H2Ba2SOI2 (Cm)

This crystal was built from HPbOI (C2/m) by replacing 50% of the O by S in an ordered pattern, then replacing Pb by Ba.

Method
r2SCAN+rVV10: meta-GGA DFT (our DFT code), gave the structure
HSE06: hybrid DFT (our DFT code), at the r2SCAN+rVV10 geometry
rVV10: plane-wave DFT (our DFT code), relaxed for itself

Computing times, on virtual CPUs of a shared AMD EPYC server
Method | k-points | One run
r2SCAN+rVV10 (our DFT code) | 6×6×4 | 1.7 min on 1 CPU
r2SCAN+rVV10 (VASP) | 6×6×4 | not given
rVV10 (our DFT code) | 6×6×4 | 54 s on 1 CPU
r2SCAN (our DFT code) | 6×6×4 | 43 s on 1 CPU
HSE06 (our DFT code) | 4×4×2 | 57 s on 1 CPU
DSH (VASP) | 4×4×2 | not given
One run is the wall time to compute the 8-atom cell from scratch, at fixed geometry with those k-points, plus any analysis of its bands, orbitals and charges, which differs between methods. One run of DSH (VASP) leaves out the run for its permittivity.

The cell's proportions changed by 33% as it relaxed. Spin-orbit coupling is left out of the properties listed below, though the crystal holds I. The formation energy's elemental references include the I2 molecule and the S8 molecule.

Structure
{"space_group": "Cm (No. 8)", "abc_angstrom": [12.355, 4.586, 9.163], "angles": [90, 125.72, 90], "sites": [["H", "2a", 0.1485, 0, 0.6839], ["H", "2a", 0.8994, 0, 0.4617], ["S", "2a", 0.1094, 0, 0.512], ["O", "2a", 0.808, 0, 0.4266], ["I", "2a", 0.4234, 0, 0.097], ["I", "2a", 0.5798, 0, 0.843], ["Ba", "2a", 0.2172, 0, 0.2558], ["Ba", "2a", 0.8142, 0, 0.72]]}

Properties
Method | Band gap (eV) | Formation energy (eV/atom) | Volume per atom (Å³) | Bulk modulus (GPa)
r2SCAN+rVV10 | 3.70 | −1.861 | 26.34 | n/a
HSE06 | 4.33 | n/a | n/a | n/a
rVV10 | 3.18 | −1.759 | 26.74 | 27

In r2SCAN+rVV10 the gap is indirect; the valence edge is mainly I p and S p; the conduction edge is mainly Ba d. VdW-DF2 in the program VASP disagrees on the volume per atom, giving 29.00 Å³.

Stability
At 0 K, r2SCAN+rVV10 finds no imaginary vibration at the zone centre.